Computed properties of Pb3Ni2O5 (Cmmm)

Pb3Ni2O5 was built from Sr3Fe2O5 (Cmmm) by replacing Fe by Ni, then replacing Sr by Pb.

Method
VASP relaxed the cell in r2SCAN, with PBE PAW potentials (O, Ni, Pb_d), a 520 eV cutoff, Gaussian smearing of 0.1 eV. A copy was also relaxed with PBEsol (VASP) and the machine-learned potential PET-OMat-S.

Computing times, on virtual CPUs of a shared AMD EPYC server
Method | k-points | One run
r2SCAN (VASP) | 10×9×9 | not given
r2SCAN (GPAW) | 10×9×9 | 2.1 h on 8 CPUs
PBEsol (VASP) | 10×9×9 | not given
PET-OMat-S | n/a | under 1 s on 1 CPU
One run is the wall time to compute the 10-atom cell from scratch, at fixed geometry with those k-points, plus any analysis of its bands, orbitals and charges, which differs between methods.

A machine-learned potential finds that this structure, once disturbed, distorts and gains at least 101 meV per atom. r2SCAN tends to overstate a metal's moments. r2SCAN often misses the gap of magnetic compounds like this one. The density of states is a broadened average over interpolated bands, and can be 20% or more from the value at the Fermi level itself. The spins were started parallel, and another order may lie lower.

Structure
{"space_group": "Cmmm (No. 65)", "abc_angstrom": [3.849, 21.801, 3.475], "angles": [90, 90, 90], "sites": [["O", "2c", 0, 0.5, 0.5], ["O", "4j", 0, 0.0933, 0.5], ["O", "4j", 0, 0.328, 0.5], ["Ni", "4j", 0, 0.4119, 0.5], ["Pb", "2a", 0, 0, 0], ["Pb", "4i", 0, 0.178, 0]]}

Properties
Property | Method and value
Formation energy (eV/atom) | r2SCAN gives −0.989, PBEsol gives −0.878
Spin moment per atom (μB) | r2SCAN gives 0.06, PBEsol gives 0.06
Volume per atom (Å³) | r2SCAN gives 14.58, PBEsol gives 14.19, PET-OMat-S gives 15.20
Density of states at E_F (states/eV per atom) | r2SCAN gives 0.32, PBEsol gives 0.57

It has no band gap in r2SCAN, and the states at the Fermi level are mainly Ni d and O p. PBEsol+DMFT in the program w2dynamics has no result, as its self-consistent loop didn't settle.

Stability
At 0 K, PET-OMat-S finds it unstable, with imaginary vibration at the zone centre (down to 130i cm⁻¹).